Crystal record: Ba2La2V4O11 (Cmmm)

The starting structure is that of Ba2Nd2Fe4O11 (Cmmm), with Fe replaced by V, and Nd replaced by La.

Method
VASP relaxed the atoms and the lattice in PBE+U, with PBE PAW potentials (O, V_pv, Ba_sv_GW, La), a 520 eV cutoff, Gaussian smearing of 0.05 eV, U = 3.25 eV on V d and 3×3×6 k-points along the computed cell's own vectors. r2SCAN was run once at that geometry, with no U, from the same starting spins. The spins are collinear and spin–orbit coupling is left out, so no moment has an orbital part. An atom's moment is the part within a sphere round it, so the atoms' moments needn't add up to the cell's. In a test, such moments on V to Ni lay typically 0.2 to 0.4 μB from measured ordered moments. In a test, a search of spin orders like the one below ended with antiparallel spins for three in four known antiferromagnets, and with parallel ones for seven in eight ferromagnets.

Computing times, on virtual CPUs of a shared Intel Xeon server
Method | k-points | Work | Runs | Total CPU time
PBE+U (VASP) | 3×3×6 | 1 cell of 19 atoms, relaxed | 15 | 6 h
r2SCAN (VASP) | 3×3×6 | 1 cell of 19 atoms, fixed geometry | 1 | 56 min
A total includes any relaxation, mostly from another method's geometry, and further runs for band edges, spin states, other properties or references, whose cells and meshes can differ.

The PBE+U formation energy is against the pure elements, each relaxed by the same method but with no U on V. It includes the fitted corrections of Wang et al. (2021) that the Materials Project uses: −0.687 eV for each O and −1.700 eV for each V. In a test on known compounds, such values lay typically 0.05 eV per atom from measured enthalpies, and over 0.18 in one case of ten. It doesn't show whether the crystal is stable against other compounds.

Structure
The crystal is orthorhombic (Cmmm). Its 19-atom cell in extended XYZ format, in Å:
19
Lattice="4.0436 -7.882 0 4.0436 7.882 0 0 0 4.0491" pbc="T T T"
O 6.162 -1.662 0
O 1.925 -1.662 0
O 1.925 1.662 0
O 6.162 1.662 0
O 4.044 6.348 2.025
O 4.044 -6.348 2.025
O 4.044 1.85 2.025
O 4.044 -1.85 2.025
O 4.044 3.935 0
O 4.044 -3.935 0
O 4.044 0 0
V 4.044 5.843 0
V 4.044 -5.843 0
V 4.044 1.924 0
V 4.044 -1.924 0
Ba 2.022 3.941 2.025
Ba 2.022 -3.941 2.025
La 5.966 0 2.025
La 2.122 0 2.025

Spin moments in μB, in the same order of atoms:
PBE+U: −0.01 −0.01 0.01 0.01 0.01 −0.01 0.00 0.00 −0.03 0.03 0.00 1.85 −1.85 1.86 −1.86 0.00 0.00 0.00 0.00
r2SCAN: −0.01 −0.01 0.01 0.01 0.02 −0.02 0.00 0.00 −0.07 0.07 0.00 1.76 −1.76 1.81 −1.81 0.00 0.00 0.00 0.00

Results
Net spin moment of the 19-atom cell: PBE+U gives 0.00 μB, r2SCAN gives 0.01 μB
Formation energy: PBE+U gives −3.023 eV/atom
Volume: PBE+U gives 13.58 Å³ per atom

In PBE+U the state given has antiparallel spins that cancel, and a gap at the computed k-points. Its spins started with sizes of 3 μB on V. The crystal was first relaxed from a start with parallel spins, and two other patterns of signs were then tried at that geometry. The lower lay 159 meV per atom of V below the first state, so it was relaxed in its turn and is the one given. The first had parallel spins, with a net moment of 8.00 μB for this cell. An order that wasn't tried may lie lower. The relaxation kept the symmetry of the atoms and their starting spins. Any distortions of under 0.02 Å were then averaged out.